Relaxed structures: Ti5MoZn4

One point defect at a time was put into Ti5MoZn4: Zn-on-Ti antisite (site 2 of 3); Ti vacancy (site 3 of 3); Mo-on-Ti antisite (site 3 of 3). The perfect cell has 40 atoms. Its lattice was held, and the atoms relaxed.

Ti5MoZn4 (P4/mmm), relaxed in PBEsol:
{"group": "P4/mmm", "cell": {"a": 3.16, "c": 15.098}, "sites": [["Mo", "1d", 0.5, 0.5, 0.5], ["Ti", "1a", 0, 0, 0], ["Ti", "2g", 0, 0, 0.2], ["Ti", "2g", 0, 0, 0.4041], ["Zn", "2h", 0.5, 0.5, 0.0995], ["Zn", "2h", 0.5, 0.5, 0.3001]]}

A neutral Zn-on-Ti antisite (site 2 of 3) in Ti5MoZn4 (P4/mmm), 40-atom cell, relaxed in r2SCAN:
{"group": "I4mm", "cell": {"a": 6.351, "c": 30.622}, "sites": [["Mo", "8c", 0.2498, 0.2498, 0.2493], ["Ti", "2a", 0, 0, 0.2017], ["Ti", "2a", 0, 0, 0.2979], ["Ti", "2a", 0, 0, 0.4002], ["Ti", "2a", 0, 0, 0.5037], ["Ti", "2a", 0, 0, 0.5984], ["Ti", "2a", 0, 0, 0.7008], ["Ti", "2a", 0, 0, 0.7976], ["Ti", "2a", 0, 0, 0.901], ["Ti", "2a", 0, 0, 0.999], ["Ti", "4b", 0, 0.5, 0.0004], ["Ti", "4b", 0, 0.5, 0.0992], ["Ti", "4b", 0, 0.5, 0.2022], ["Ti", "4b", 0, 0.5, 0.2974], ["Ti", "4b", 0, 0.5, 0.4], ["Zn", "2a", 0, 0, 0.1024], ["Zn", "8c", 0.238, 0.238, 0.051], ["Zn", "8c", 0.2463, 0.2463, 0.4506], ["Zn", "8c", 0.2477, 0.2477, 0.1492], ["Zn", "8c", 0.249, 0.249, 0.8497]]}

A neutral Zn-on-Ti antisite (site 2 of 3) in Ti5MoZn4 (P4/mmm), 40-atom cell, relaxed in PBEsol:
{"group": "I4mm", "cell": {"a": 6.32, "c": 30.195}, "sites": [["Mo", "8c", 0.2498, 0.2498, 0.2493], ["Ti", "2a", 0, 0, 0.2018], ["Ti", "2a", 0, 0, 0.2981], ["Ti", "2a", 0, 0, 0.3997], ["Ti", "2a", 0, 0, 0.5042], ["Ti", "2a", 0, 0, 0.5987], ["Ti", "2a", 0, 0, 0.7005], ["Ti", "2a", 0, 0, 0.7976], ["Ti", "2a", 0, 0, 0.9013], ["Ti", "2a", 0, 0, 0.9986], ["Ti", "4b", 0, 0.5, 0.0002], ["Ti", "4b", 0, 0.5, 0.0994], ["Ti", "4b", 0, 0.5, 0.2022], ["Ti", "4b", 0, 0.5, 0.2974], ["Ti", "4b", 0, 0.5, 0.3998], ["Zn", "2a", 0, 0, 0.1023], ["Zn", "8c", 0.2376, 0.2376, 0.051], ["Zn", "8c", 0.2451, 0.2451, 0.4505], ["Zn", "8c", 0.2469, 0.2469, 0.1492], ["Zn", "8c", 0.2482, 0.2482, 0.8497]]}

A neutral Ti vacancy (site 3 of 3) in Ti5MoZn4 (P4/mmm), 40-atom cell, relaxed in r2SCAN:
{"group": "I4mm", "cell": {"a": 6.351, "c": 30.622}, "sites": [["Mo", "8c", 0.248, 0.248, 0.2488], ["Ti", "2a", 0, 0, 0.001], ["Ti", "2a", 0, 0, 0.0949], ["Ti", "2a", 0, 0, 0.2967], ["Ti", "2a", 0, 0, 0.3995], ["Ti", "2a", 0, 0, 0.4984], ["Ti", "2a", 0, 0, 0.6058], ["Ti", "2a", 0, 0, 0.7037], ["Ti", "2a", 0, 0, 0.7994], ["Ti", "2a", 0, 0, 0.9003], ["Ti", "4b", 0, 0.5, 0.0001], ["Ti", "4b", 0, 0.5, 0.1012], ["Ti", "4b", 0, 0.5, 0.2011], ["Ti", "4b", 0, 0.5, 0.296], ["Ti", "4b", 0, 0.5, 0.3991], ["Zn", "8c", 0.223, 0.223, 0.1527], ["Zn", "8c", 0.2395, 0.2395, 0.5502], ["Zn", "8c", 0.2488, 0.2488, 0.95], ["Zn", "8c", 0.2499, 0.2499, 0.349]]}

A neutral Ti vacancy (site 3 of 3) in Ti5MoZn4 (P4/mmm), 40-atom cell, relaxed in PBEsol:
{"group": "I4mm", "cell": {"a": 6.32, "c": 30.195}, "sites": [["Mo", "8c", 0.2488, 0.2488, 0.2488], ["Ti", "2a", 0, 0, 0.0013], ["Ti", "2a", 0, 0, 0.0941], ["Ti", "2a", 0, 0, 0.2961], ["Ti", "2a", 0, 0, 0.3994], ["Ti", "2a", 0, 0, 0.4978], ["Ti", "2a", 0, 0, 0.6065], ["Ti", "2a", 0, 0, 0.703], ["Ti", "2a", 0, 0, 0.799], ["Ti", "2a", 0, 0, 0.8999], ["Ti", "4b", 0, 0.5, 0.0002], ["Ti", "4b", 0, 0.5, 0.1014], ["Ti", "4b", 0, 0.5, 0.2013], ["Ti", "4b", 0, 0.5, 0.2963], ["Ti", "4b", 0, 0.5, 0.3991], ["Zn", "8c", 0.2204, 0.2204, 0.1531], ["Zn", "8c", 0.2379, 0.2379, 0.5504], ["Zn", "8c", 0.2478, 0.2478, 0.9499], ["Zn", "8c", 0.2495, 0.2495, 0.3489]]}

A neutral Mo-on-Ti antisite (site 3 of 3) in Ti5MoZn4 (P4/mmm), 40-atom cell, relaxed in r2SCAN:
{"group": "I4mm", "cell": {"a": 6.351, "c": 30.622}, "sites": [["Mo", "2a", 0, 0, 0.2026], ["Mo", "8c", 0.2481, 0.2481, 0.249], ["Ti", "2a", 0, 0, 0.0002], ["Ti", "2a", 0, 0, 0.1016], ["Ti", "2a", 0, 0, 0.2979], ["Ti", "2a", 0, 0, 0.4], ["Ti", "2a", 0, 0, 0.5006], ["Ti", "2a", 0, 0, 0.6003], ["Ti", "2a", 0, 0, 0.7021], ["Ti", "2a", 0, 0, 0.7972], ["Ti", "2a", 0, 0, 0.9001], ["Ti", "4b", 0, 0.5, 0.0002], ["Ti", "4b", 0, 0.5, 0.1], ["Ti", "4b", 0, 0.5, 0.2018], ["Ti", "4b", 0, 0.5, 0.2976], ["Ti", "4b", 0, 0.5, 0.4001], ["Zn", "8c", 0.249, 0.249, 0.0501], ["Zn", "8c", 0.2493, 0.2493, 0.8495], ["Zn", "8c", 0.2497, 0.2497, 0.4504], ["Zn", "8c", 0.2497, 0.2497, 0.6504]]}

A neutral Mo-on-Ti antisite (site 3 of 3) in Ti5MoZn4 (P4/mmm), 40-atom cell, relaxed in PBEsol:
{"group": "I4mm", "cell": {"a": 6.32, "c": 30.195}, "sites": [["Mo", "2a", 0, 0, 0.2022], ["Mo", "8c", 0.2485, 0.2485, 0.2491], ["Ti", "2a", 0, 0, 0.0002], ["Ti", "2a", 0, 0, 0.1017], ["Ti", "2a", 0, 0, 0.2979], ["Ti", "2a", 0, 0, 0.4], ["Ti", "2a", 0, 0, 0.5005], ["Ti", "2a", 0, 0, 0.6003], ["Ti", "2a", 0, 0, 0.7021], ["Ti", "2a", 0, 0, 0.7974], ["Ti", "2a", 0, 0, 0.9], ["Ti", "4b", 0, 0.5, 0.0002], ["Ti", "4b", 0, 0.5, 0.1], ["Ti", "4b", 0, 0.5, 0.2016], ["Ti", "4b", 0, 0.5, 0.2978], ["Ti", "4b", 0, 0.5, 0.4001], ["Zn", "8c", 0.2489, 0.2489, 0.0501], ["Zn", "8c", 0.2491, 0.2491, 0.6503], ["Zn", "8c", 0.2496, 0.2496, 0.8497], ["Zn", "8c", 0.2498, 0.2498, 0.4504]]}
